Relaxed structures: TlGeTe3

Hydrostatic pressure was applied to TlGeTe3. The atoms and the lattice relaxed at each pressure.

TlGeTe3 (P21/m), relaxed in r2SCAN (VASP) (doubtful: the cell's symmetry or starting geometry may have kept it from a lower structure):
{"group": "P2_1/m", "cell": {"a": 5.676, "b": 4.33, "c": 12.977, "beta": 94.11}, "sites": [["Ge", "2e", 0.2465, 0.25, 0.0561], ["Te", "2e", 0.235, 0.75, 0.9075], ["Te", "2e", 0.3034, 0.75, 0.5817], ["Te", "2e", 0.3203, 0.75, 0.2076], ["Tl", "2e", 0.022, 0.75, 0.3764]]}

TlGeTe3 (P21/m), at 0.5 GPa, relaxed in r2SCAN (VASP) (doubtful: the cells may differ in a second way, such as a distortion that only some of them made, so their differences needn't come from the stated change):
{"group": "P2_1/m", "cell": {"a": 5.782, "b": 4.278, "c": 12.701, "beta": 103.13}, "sites": [["Ge", "2e", 0.279, 0.25, 0.0609], ["Te", "2e", 0.2032, 0.75, 0.907], ["Te", "2e", 0.362, 0.75, 0.2216], ["Te", "2e", 0.4563, 0.25, 0.4128], ["Tl", "2e", 0.0711, 0.25, 0.6432]]}

TlGeTe3 (P21/m), at 0.5 GPa, relaxed in PBEsol (VASP) (doubtful: the cells may differ in a second way, such as a distortion that only some of them made, so their differences needn't come from the stated change):
{"group": "P2_1/m", "cell": {"a": 5.644, "b": 4.256, "c": 12.377, "beta": 103.14}, "sites": [["Ge", "2e", 0.2222, 0.75, 0.9435], ["Te", "2e", 0.0437, 0.75, 0.5888], ["Te", "2e", 0.1406, 0.25, 0.7806], ["Te", "2e", 0.2996, 0.25, 0.1003], ["Tl", "2e", 0.432, 0.75, 0.3639]]}

TlGeTe3 (P21/m), at 1 GPa, relaxed in r2SCAN (VASP) (doubtful: the cells may differ in a second way, such as a distortion that only some of them made, so their differences needn't come from the stated change):
{"group": "P2_1/m", "cell": {"a": 5.749, "b": 4.271, "c": 12.629, "beta": 103.16}, "sites": [["Ge", "2e", 0.2794, 0.25, 0.0602], ["Te", "2e", 0.203, 0.75, 0.9059], ["Te", "2e", 0.3613, 0.75, 0.2211], ["Te", "2e", 0.4562, 0.25, 0.4125], ["Tl", "2e", 0.0705, 0.25, 0.641]]}

TlGeTe3 (P21/m), at 1 GPa, relaxed in PBEsol (VASP) (doubtful: the cells may differ in a second way, such as a distortion that only some of them made, so their differences needn't come from the stated change):
{"group": "P2_1/m", "cell": {"a": 5.615, "b": 4.256, "c": 12.284, "beta": 103.16}, "sites": [["Ge", "2e", 0.2222, 0.75, 0.9445], ["Te", "2e", 0.0444, 0.75, 0.5891], ["Te", "2e", 0.1415, 0.25, 0.7813], ["Te", "2e", 0.3003, 0.25, 0.1018], ["Tl", "2e", 0.4321, 0.75, 0.3657]]}

TlGeTe3 (P21/m), at 1.5 GPa, relaxed in r2SCAN (VASP) (doubtful: the cells may differ in a second way, such as a distortion that only some of them made, so their differences needn't come from the stated change):
{"group": "P2_1/m", "cell": {"a": 5.72, "b": 4.266, "c": 12.55, "beta": 103.14}, "sites": [["Ge", "2e", 0.2784, 0.25, 0.0596], ["Te", "2e", 0.2022, 0.75, 0.9047], ["Te", "2e", 0.3614, 0.75, 0.2207], ["Te", "2e", 0.456, 0.25, 0.4122], ["Tl", "2e", 0.07, 0.25, 0.6395]]}

TlGeTe3 (P21/m), at 1.5 GPa, relaxed in PBEsol (VASP) (doubtful: the cells may differ in a second way, such as a distortion that only some of them made, so their differences needn't come from the stated change):
{"group": "P2_1/m", "cell": {"a": 5.586, "b": 4.27, "c": 12.16, "beta": 103.22}, "sites": [["Ge", "2e", 0.2225, 0.75, 0.9454], ["Te", "2e", 0.0448, 0.75, 0.5895], ["Te", "2e", 0.1418, 0.25, 0.782], ["Te", "2e", 0.3013, 0.25, 0.1033], ["Tl", "2e", 0.4331, 0.75, 0.3676]]}

TlGeTe3 (P21/m), at 2 GPa, relaxed in r2SCAN (VASP) (doubtful: the cells may differ in a second way, such as a distortion that only some of them made, so their differences needn't come from the stated change):
{"group": "P2_1/m", "cell": {"a": 5.692, "b": 4.261, "c": 12.476, "beta": 103.19}, "sites": [["Ge", "2e", 0.2793, 0.25, 0.0589], ["Te", "2e", 0.2015, 0.75, 0.9034], ["Te", "2e", 0.3604, 0.75, 0.2202], ["Te", "2e", 0.4556, 0.25, 0.4119], ["Tl", "2e", 0.0693, 0.25, 0.6382]]}

TlGeTe3 (P21/m), at 2 GPa, relaxed in PBEsol (VASP) (doubtful: the cells may differ in a second way, such as a distortion that only some of them made, so their differences needn't come from the stated change):
{"group": "P2_1/m", "cell": {"a": 5.56, "b": 4.285, "c": 12.04, "beta": 103.32}, "sites": [["Ge", "2e", 0.2233, 0.75, 0.9464], ["Te", "2e", 0.0445, 0.75, 0.5898], ["Te", "2e", 0.1412, 0.25, 0.7827], ["Te", "2e", 0.3021, 0.25, 0.1048], ["Tl", "2e", 0.4347, 0.75, 0.369]]}
